Relaxed structures: Ru2Pt2NiAl5

One point defect at a time was put into Ru2Pt2NiAl5: Ru vacancy; Al-on-Pt antisite. The perfect cell has 40 atoms. Its lattice was held, and the atoms relaxed.

Ru2Pt2NiAl5 (P4/mmm), relaxed in r2SCAN+SOC:
{"group": "P4/mmm", "cell": {"a": 3.038, "c": 14.475}, "sites": [["Al", "1b", 0, 0, 0.5], ["Al", "2g", 0, 0, 0.0922], ["Al", "2g", 0, 0, 0.3057], ["Ni", "1c", 0.5, 0.5, 0], ["Pt", "2h", 0.5, 0.5, 0.1922], ["Ru", "2h", 0.5, 0.5, 0.3971]]}

A neutral Ru vacancy in Ru2Pt2NiAl5 (P4/mmm), 40-atom cell, relaxed in r2SCAN:
{"group": "I4mm", "cell": {"a": 6.078, "c": 28.969}, "sites": [["Al", "8c", 0.2453, 0.2453, 0.0006], ["Al", "8c", 0.246, 0.246, 0.4032], ["Al", "8c", 0.2493, 0.2493, 0.5968], ["Al", "8c", 0.2494, 0.2494, 0.2039], ["Al", "8c", 0.2497, 0.2497, 0.7962], ["Ni", "2a", 0, 0, 0.2494], ["Ni", "2a", 0, 0, 0.7496], ["Ni", "4b", 0, 0.5, 0.2504], ["Pt", "2a", 0, 0, 0.1535], ["Pt", "2a", 0, 0, 0.3473], ["Pt", "2a", 0, 0, 0.6535], ["Pt", "2a", 0, 0, 0.8462], ["Pt", "4b", 0, 0.5, 0.1535], ["Pt", "4b", 0, 0.5, 0.3469], ["Ru", "2a", 0, 0, 0.0521], ["Ru", "2a", 0, 0, 0.5495], ["Ru", "2a", 0, 0, 0.9481], ["Ru", "4b", 0, 0.5, 0.0505], ["Ru", "4b", 0, 0.5, 0.4485]]}

A neutral Ru vacancy in Ru2Pt2NiAl5 (P4/mmm), 40-atom cell, relaxed in PBEsol (doubtful: the result may have an error that comes from the set-up or the analysis):
{"group": "I4mm", "cell": {"a": 6.064, "c": 28.941}, "sites": [["Al", "8c", 0.2455, 0.2455, 0.4032], ["Al", "8c", 0.2466, 0.2466, 0.0004], ["Al", "8c", 0.2495, 0.2495, 0.7962], ["Al", "8c", 0.2495, 0.2495, 0.2039], ["Al", "8c", 0.2497, 0.2497, 0.5969], ["Ni", "2a", 0, 0, 0.2494], ["Ni", "2a", 0, 0, 0.7497], ["Ni", "4b", 0, 0.5, 0.2504], ["Pt", "2a", 0, 0, 0.1532], ["Pt", "2a", 0, 0, 0.3472], ["Pt", "2a", 0, 0, 0.6533], ["Pt", "2a", 0, 0, 0.8466], ["Pt", "4b", 0, 0.5, 0.1532], ["Pt", "4b", 0, 0.5, 0.3473], ["Ru", "2a", 0, 0, 0.0518], ["Ru", "2a", 0, 0, 0.5497], ["Ru", "2a", 0, 0, 0.9482], ["Ru", "4b", 0, 0.5, 0.0503], ["Ru", "4b", 0, 0.5, 0.4487]]}

A neutral Ru vacancy in Ru2Pt2NiAl5 (P4/mmm), 40-atom cell, relaxed in r2SCAN+SOC:
{"group": "I4mm", "cell": {"a": 6.076, "c": 28.951}, "sites": [["Al", "8c", 0.2453, 0.2453, 0.0006], ["Al", "8c", 0.2458, 0.2458, 0.4031], ["Al", "8c", 0.2493, 0.2493, 0.5969], ["Al", "8c", 0.2494, 0.2494, 0.2039], ["Al", "8c", 0.2497, 0.2497, 0.7962], ["Ni", "2a", 0, 0, 0.2495], ["Ni", "2a", 0, 0, 0.7497], ["Ni", "4b", 0, 0.5, 0.2504], ["Pt", "2a", 0, 0, 0.1535], ["Pt", "2a", 0, 0, 0.3472], ["Pt", "2a", 0, 0, 0.6535], ["Pt", "2a", 0, 0, 0.8462], ["Pt", "4b", 0, 0.5, 0.1535], ["Pt", "4b", 0, 0.5, 0.3469], ["Ru", "2a", 0, 0, 0.0521], ["Ru", "2a", 0, 0, 0.5495], ["Ru", "2a", 0, 0, 0.948], ["Ru", "4b", 0, 0.5, 0.0505], ["Ru", "4b", 0, 0.5, 0.4484]]}

A neutral Al-on-Pt antisite in Ru2Pt2NiAl5 (P4/mmm), 40-atom cell, relaxed in r2SCAN (doubtful: the result may have an error that comes from the set-up or the analysis):
{"group": "I4mm", "cell": {"a": 6.078, "c": 28.969}, "sites": [["Al", "2a", 0, 0, 0.6482], ["Al", "8c", 0.2415, 0.2415, 0.0962], ["Al", "8c", 0.2469, 0.2469, 0.4998], ["Al", "8c", 0.2479, 0.2479, 0.2048], ["Al", "8c", 0.2481, 0.2481, 0.7964], ["Al", "8c", 0.2492, 0.2492, 0.9031], ["Ni", "2a", 0, 0, 0.2508], ["Ni", "2a", 0, 0, 0.7482], ["Ni", "4b", 0, 0.5, 0.2505], ["Pt", "2a", 0, 0, 0.1538], ["Pt", "2a", 0, 0, 0.3467], ["Pt", "2a", 0, 0, 0.8474], ["Pt", "4b", 0, 0.5, 0.1536], ["Pt", "4b", 0, 0.5, 0.3465], ["Ru", "2a", 0, 0, 0.0493], ["Ru", "2a", 0, 0, 0.4489], ["Ru", "2a", 0, 0, 0.5554], ["Ru", "2a", 0, 0, 0.9493], ["Ru", "4b", 0, 0.5, 0.0511], ["Ru", "4b", 0, 0.5, 0.4488]]}

A neutral Al-on-Pt antisite in Ru2Pt2NiAl5 (P4/mmm), 40-atom cell, relaxed in PBEsol (doubtful: the result may have an error that comes from the set-up or the analysis):
{"group": "I4mm", "cell": {"a": 6.064, "c": 28.941}, "sites": [["Al", "2a", 0, 0, 0.648], ["Al", "8c", 0.241, 0.241, 0.0962], ["Al", "8c", 0.2465, 0.2465, 0.4998], ["Al", "8c", 0.248, 0.248, 0.2048], ["Al", "8c", 0.2482, 0.2482, 0.7964], ["Al", "8c", 0.2491, 0.2491, 0.903], ["Ni", "2a", 0, 0, 0.251], ["Ni", "2a", 0, 0, 0.7486], ["Ni", "4b", 0, 0.5, 0.2506], ["Pt", "2a", 0, 0, 0.1535], ["Pt", "2a", 0, 0, 0.3471], ["Pt", "2a", 0, 0, 0.8477], ["Pt", "4b", 0, 0.5, 0.1532], ["Pt", "4b", 0, 0.5, 0.3468], ["Ru", "2a", 0, 0, 0.0488], ["Ru", "2a", 0, 0, 0.4489], ["Ru", "2a", 0, 0, 0.5555], ["Ru", "2a", 0, 0, 0.9495], ["Ru", "4b", 0, 0.5, 0.0508], ["Ru", "4b", 0, 0.5, 0.4489]]}

A neutral Al-on-Pt antisite in Ru2Pt2NiAl5 (P4/mmm), 40-atom cell, relaxed in r2SCAN+SOC (doubtful: the result may have an error that comes from the set-up or the analysis):
{"group": "I4mm", "cell": {"a": 6.076, "c": 28.951}, "sites": [["Al", "2a", 0, 0, 0.6482], ["Al", "8c", 0.2416, 0.2416, 0.0963], ["Al", "8c", 0.2469, 0.2469, 0.4998], ["Al", "8c", 0.2479, 0.2479, 0.2047], ["Al", "8c", 0.2482, 0.2482, 0.7964], ["Al", "8c", 0.2492, 0.2492, 0.903], ["Ni", "2a", 0, 0, 0.2508], ["Ni", "2a", 0, 0, 0.7482], ["Ni", "4b", 0, 0.5, 0.2505], ["Pt", "2a", 0, 0, 0.1539], ["Pt", "2a", 0, 0, 0.3467], ["Pt", "2a", 0, 0, 0.8473], ["Pt", "4b", 0, 0.5, 0.1536], ["Pt", "4b", 0, 0.5, 0.3465], ["Ru", "2a", 0, 0, 0.0494], ["Ru", "2a", 0, 0, 0.4488], ["Ru", "2a", 0, 0, 0.5554], ["Ru", "2a", 0, 0, 0.9493], ["Ru", "4b", 0, 0.5, 0.0511], ["Ru", "4b", 0, 0.5, 0.4488]]}
